Relaxed structures: TaMoCo4

One point defect at a time was put into TaMoCo4: Co vacancy; Co-on-Mo antisite. The perfect cell has 24 atoms. Its lattice was held, and the atoms relaxed.

A neutral Co vacancy in TaMoCo4 (F-43m), 24-atom cell, spin-polarized, relaxed in PBEsol (VASP) (doubtful):
{"group": "R3m", "cell": {"a": 9.306, "c": 11.397}, "sites": [["Co", "9b", 0.0031, 0.5015, 0.3757], ["Co", "9b", 0.0819, 0.1638, 0.533], ["Co", "9b", 0.1648, 0.0824, 0.2154], ["Co", "18c", 0.0001, 0.2505, 0.8761], ["Mo", "3a", 0, 0, 0.7533], ["Mo", "9b", 0.0066, 0.5033, 0.7479], ["Ta", "3a", 0, 0, 0], ["Ta", "9b", 0.1674, 0.3348, 0.3331]]}

A neutral Co-on-Mo antisite in TaMoCo4 (F-43m), 24-atom cell, spin-polarized, relaxed in PBEsol (VASP):
{"group": "P-43m", "cell": {"a": 6.58}, "sites": [["Co", "1a", 0, 0, 0], ["Co", "4e", 0.3757, 0.3757, 0.3757], ["Co", "12i", 0.126, 0.126, 0.3745], ["Mo", "3c", 0, 0.5, 0.5], ["Ta", "4e", 0.2401, 0.2401, 0.7599]]}
